Relaxed structures: ScAlTa2O8

In ScAlTa2O8, every Sc atom was replaced by La or Lu. Each began in the structure of ScAlTa2O8, and the atoms and the lattice relaxed within its symmetry.

ScAlTa2O8 (Cmmm), relaxed in PBEsol:
{"group": "Cmmm", "cell": {"a": 6.472, "b": 6.702, "c": 6.106}, "sites": [["Al", "2c", 0, 0.5, 0.5], ["O", "4i", 0, 0.1881, 0], ["O", "4j", 0, 0.1977, 0.5], ["O", "8o", 0.1975, 0.5, 0.2704], ["Sc", "2b", 0, 0.5, 0], ["Ta", "4k", 0, 0, 0.2549]]}

ScAlTa2O8 (Cmmm), relaxed in r2SCAN:
{"group": "Cmmm", "cell": {"a": 6.471, "b": 6.704, "c": 6.124}, "sites": [["Al", "2c", 0, 0.5, 0.5], ["O", "4i", 0, 0.1874, 0], ["O", "4j", 0, 0.1978, 0.5], ["O", "8o", 0.1976, 0.5, 0.2712], ["Sc", "2b", 0, 0.5, 0], ["Ta", "4k", 0, 0, 0.2553]]}

ScAlTa2O8 (Cmmm), relaxed in r2SCAN+rVV10:
{"group": "Cmmm", "cell": {"a": 6.458, "b": 6.677, "c": 6.118}, "sites": [["Al", "2c", 0, 0.5, 0.5], ["O", "4i", 0, 0.1878, 0], ["O", "4j", 0, 0.1985, 0.5], ["O", "8o", 0.1976, 0.5, 0.2712], ["Sc", "2b", 0, 0.5, 0], ["Ta", "4k", 0, 0, 0.2553]]}

LaAlTa2O8 (Cmmm), unstable to distortion according to a learned potential, relaxed in PBEsol:
{"group": "Cmmm", "cell": {"a": 6.545, "b": 7.118, "c": 6.371}, "sites": [["Al", "2c", 0, 0.5, 0.5], ["La", "2b", 0, 0.5, 0], ["O", "4i", 0, 0.1679, 0], ["O", "4j", 0, 0.1884, 0.5], ["O", "8o", 0.2043, 0.5, 0.2966], ["Ta", "4k", 0, 0, 0.2635]]}

LaAlTa2O8 (Cmmm), unstable to distortion according to a learned potential, relaxed in r2SCAN:
{"group": "Cmmm", "cell": {"a": 6.537, "b": 7.146, "c": 6.399}, "sites": [["Al", "2c", 0, 0.5, 0.5], ["La", "2b", 0, 0.5, 0], ["O", "4i", 0, 0.1668, 0], ["O", "4j", 0, 0.1878, 0.5], ["O", "8o", 0.2041, 0.5, 0.2978], ["Ta", "4k", 0, 0, 0.2643]]}

LaAlTa2O8 (Cmmm), unstable to distortion according to a learned potential, relaxed in r2SCAN+rVV10:
{"group": "Cmmm", "cell": {"a": 6.524, "b": 7.1, "c": 6.395}, "sites": [["Al", "2c", 0, 0.5, 0.5], ["La", "2b", 0, 0.5, 0], ["O", "4i", 0, 0.1672, 0], ["O", "4j", 0, 0.1894, 0.5], ["O", "8o", 0.2043, 0.5, 0.2978], ["Ta", "4k", 0, 0, 0.2643]]}

LuAlTa2O8 (Cmmm), relaxed in PBEsol:
{"group": "Cmmm", "cell": {"a": 6.514, "b": 6.826, "c": 6.195}, "sites": [["Al", "2c", 0, 0.5, 0.5], ["Lu", "2b", 0, 0.5, 0], ["O", "4i", 0, 0.1812, 0], ["O", "4j", 0, 0.1953, 0.5], ["O", "8o", 0.2007, 0.5, 0.2803], ["Ta", "4k", 0, 0, 0.2581]]}

LuAlTa2O8 (Cmmm), relaxed in r2SCAN:
{"group": "Cmmm", "cell": {"a": 6.509, "b": 6.83, "c": 6.213}, "sites": [["Al", "2c", 0, 0.5, 0.5], ["Lu", "2b", 0, 0.5, 0], ["O", "4i", 0, 0.1806, 0], ["O", "4j", 0, 0.1953, 0.5], ["O", "8o", 0.2006, 0.5, 0.2809], ["Ta", "4k", 0, 0, 0.2585]]}

LuAlTa2O8 (Cmmm), relaxed in r2SCAN+rVV10:
{"group": "Cmmm", "cell": {"a": 6.496, "b": 6.8, "c": 6.206}, "sites": [["Al", "2c", 0, 0.5, 0.5], ["Lu", "2b", 0, 0.5, 0], ["O", "4i", 0, 0.181, 0], ["O", "4j", 0, 0.1963, 0.5], ["O", "8o", 0.2006, 0.5, 0.2808], ["Ta", "4k", 0, 0, 0.2584]]}

LuAlTa2O8 (Cmmm), held on the lattice of ScAlTa2O8, relaxed in HSE06:
{"group": "Cmmm", "cell": {"a": 6.461, "b": 6.71, "c": 6.116}, "sites": [["Al", "2c", 0, 0.5, 0.5], ["Lu", "2b", 0, 0.5, 0], ["O", "4i", 0, 0.1813, 0], ["O", "4j", 0, 0.1985, 0.5], ["O", "8o", 0.2014, 0.5, 0.2811], ["Ta", "4k", 0, 0, 0.2585]]}

LuAlTa2O8 (Cmmm), held on the lattice of ScAlTa2O8, relaxed in PBEsol:
{"group": "Cmmm", "cell": {"a": 6.472, "b": 6.702, "c": 6.106}, "sites": [["Al", "2c", 0, 0.5, 0.5], ["Lu", "2b", 0, 0.5, 0], ["O", "4i", 0, 0.1829, 0], ["O", "4j", 0, 0.1996, 0.5], ["O", "8o", 0.2011, 0.5, 0.2802], ["Ta", "4k", 0, 0, 0.2578]]}

LuAlTa2O8 (Cmmm), held on the lattice of ScAlTa2O8, relaxed in r2SCAN:
{"group": "Cmmm", "cell": {"a": 6.471, "b": 6.704, "c": 6.124}, "sites": [["Al", "2c", 0, 0.5, 0.5], ["Lu", "2b", 0, 0.5, 0], ["O", "4i", 0, 0.1823, 0], ["O", "4j", 0, 0.1997, 0.5], ["O", "8o", 0.2011, 0.5, 0.2807], ["Ta", "4k", 0, 0, 0.2582]]}

LuAlTa2O8 (Cmmm), held on the lattice of ScAlTa2O8, relaxed in r2SCAN+rVV10:
{"group": "Cmmm", "cell": {"a": 6.458, "b": 6.677, "c": 6.118}, "sites": [["Al", "2c", 0, 0.5, 0.5], ["Lu", "2b", 0, 0.5, 0], ["O", "4i", 0, 0.1825, 0], ["O", "4j", 0, 0.2004, 0.5], ["O", "8o", 0.2011, 0.5, 0.2806], ["Ta", "4k", 0, 0, 0.2582]]}
